Relaxed structures: RhPt5

In RhPt5, every Rh atom was replaced by Pd or Ag. Each began in the structure of RhPt5, and the atoms and the lattice relaxed within its symmetry.

RhPt5 (C2/m), relaxed in HSE03 (our DFT code):
{"group": "C2/m", "cell": {"a": 12.0, "b": 2.784, "c": 5.494, "beta": 102.96}, "sites": [["Pt", "2c", 0, 0, 0.5], ["Pt", "4i", 0.1641, 0.5, 0.8348], ["Pt", "4i", 0.1656, 0.5, 0.3302], ["Rh", "2a", 0, 0, 0]]}

RhPt5 (C2/m), relaxed in BLYP (SIESTA):
{"group": "C2/m", "cell": {"a": 12.407, "b": 2.853, "c": 5.707, "beta": 103.3}, "sites": [["Pt", "2c", 0, 0, 0.5], ["Pt", "4i", 0.1642, 0.5, 0.8352], ["Pt", "4i", 0.1655, 0.5, 0.3297], ["Rh", "2a", 0, 0, 0]]}

PdPt5 (C2/m), relaxed in HSE06 (our DFT code):
{"group": "C2/m", "cell": {"a": 11.863, "b": 2.822, "c": 5.543, "beta": 103.0}, "sites": [["Pd", "2a", 0, 0, 0], ["Pt", "2c", 0, 0, 0.5], ["Pt", "4i", 0.164, 0.5, 0.3339], ["Pt", "4i", 0.1678, 0.5, 0.8322]]}

PdPt5 (C2/m), relaxed in BLYP (SIESTA):
{"group": "C2/m", "cell": {"a": 12.465, "b": 2.862, "c": 5.738, "beta": 103.23}, "sites": [["Pd", "2a", 0, 0, 0], ["Pt", "2c", 0, 0, 0.5], ["Pt", "4i", 0.1651, 0.5, 0.3333], ["Pt", "4i", 0.1676, 0.5, 0.8332]]}

AgPt5 (C2/m), relaxed in PBEsol (our DFT code):
{"group": "C2/m", "cell": {"a": 12.228, "b": 2.756, "c": 5.556, "beta": 102.76}, "sites": [["Ag", "2a", 0, 0, 0], ["Pt", "2c", 0, 0, 0.5], ["Pt", "4i", 0.1648, 0.5, 0.3361], ["Pt", "4i", 0.1703, 0.5, 0.8319]]}

AgPt5 (C2/m), relaxed in r2SCAN+SOC (our DFT code):
{"group": "C2/m", "cell": {"a": 12.321, "b": 2.771, "c": 5.593, "beta": 102.73}, "sites": [["Ag", "2a", 0, 0, 0], ["Pt", "2c", 0, 0, 0.5], ["Pt", "4i", 0.1647, 0.5, 0.337], ["Pt", "4i", 0.1708, 0.5, 0.8317]]}

AgPt5 (C2/m), relaxed in HSE03 (our DFT code):
{"group": "C2/m", "cell": {"a": 12.349, "b": 2.77, "c": 5.542, "beta": 101.98}, "sites": [["Ag", "2a", 0, 0, 0], ["Pt", "2c", 0, 0, 0.5], ["Pt", "4i", 0.1634, 0.5, 0.3371], ["Pt", "4i", 0.1714, 0.5, 0.8316]]}

AgPt5 (C2/m), relaxed in HSE06 (our DFT code):
{"group": "C2/m", "cell": {"a": 12.339, "b": 2.77, "c": 5.532, "beta": 101.9}, "sites": [["Ag", "2a", 0, 0, 0], ["Pt", "2c", 0, 0, 0.5], ["Pt", "4i", 0.1631, 0.5, 0.3371], ["Pt", "4i", 0.1712, 0.5, 0.8313]]}

AgPt5 (C2/m), relaxed in BLYP (SIESTA):
{"group": "C2/m", "cell": {"a": 12.749, "b": 2.848, "c": 5.743, "beta": 102.52}, "sites": [["Ag", "2a", 0, 0, 0], ["Pt", "2c", 0, 0, 0.5], ["Pt", "4i", 0.1643, 0.5, 0.3366], ["Pt", "4i", 0.1711, 0.5, 0.8316]]}
